Magnetic moments of Y6Co2In (Immm)

The starting structure is Materials Project mp-1207941.

VASP relaxed the atoms and the lattice in PBE, with PBE PAW potentials (Co, Y_sv, In_d), a 520 eV cutoff, Gaussian smearing of 0.1 eV and 4×4×4 k-points along the computed cell's own vectors. The spins are collinear and spin–orbit coupling is left out, so no moment has an orbital part. An atom's moment is the part within a sphere round it, so the atoms' moments needn't add up to the cell's.

Computing times, on virtual CPUs of a shared Intel Xeon server
Method | k-points | Work | Runs | Total CPU time
PBE (VASP) | 4×4×4 | 1 cell of 18 atoms, relaxed | 5 | 10 h
A total includes any relaxation, mostly from another method's geometry, and further runs for band edges, spin states, other properties or references, whose cells and meshes can differ.

The PBE formation energy is against the pure elements, each relaxed by the same method, and has no fitted corrections. In a test on known compounds, such values lay typically 0.05 eV per atom from measured enthalpies, and over 0.18 in one case of ten. It doesn't show whether the crystal is stable against other compounds.

Net spin moment of the 18-atom cell: PBE gives 0.00 μB
Formation energy: PBE gives −0.280 eV/atom
Volume: PBE gives 25.45 Å³ per atom

In PBE the state given has no atom with a moment of 0.1 μB or more, and no gap or one of under 0.1 eV. Its spins started with sizes of 2.5 μB on Co. The crystal was first relaxed from a start with parallel spins, and two other patterns of signs were then tried at that geometry. Both ended with much the same moments as the first. An order that wasn't tried may lie lower. The relaxation kept the symmetry of the atoms and their starting spins. Any distortions of under 0.02 Å were then averaged out.

The crystal is orthorhombic (Immm). Its 18-atom cell in JSON:
{"lattice_angstrom": [[-4.735, 4.8258, 5.0127], [4.735, -4.8258, 5.0127], [4.735, 4.8258, -5.0127]], "species": ["Co", "Co", "Co", "Co", "Y", "Y", "Y", "Y", "Y", "Y", "Y", "Y", "Y", "Y", "Y", "Y", "In", "In"], "fractional": [[0.881, 0.0, 0.881], [0.119, 0.0, 0.119], [0.6107, 0.6107, 0.0], [0.3893, 0.3893, 0.0], [0.941, 0.23, 0.7111], [0.059, 0.77, 0.2889], [0.5189, 0.23, 0.2889], [0.4811, 0.77, 0.7111], [0.6871, 0.2886, 0.9757], [0.3129, 0.7114, 0.0243], [0.6871, 0.7114, 0.3985], [0.3129, 0.2886, 0.6015], [0.8146, 0.6176, 0.803], [0.1854, 0.3824, 0.197], [0.8146, 0.0116, 0.197], [0.1854, 0.9884, 0.803], [0.0, 0.5, 0.5], [0.5, 0.0, 0.5]]}

Spin moments in μB, in the same order of atoms:
PBE: 0.00 0.00 0.00 0.00 0.00 0.00 0.00 0.00 0.00 0.00 0.00 0.00 0.00 0.00 0.00 0.00 0.00 0.00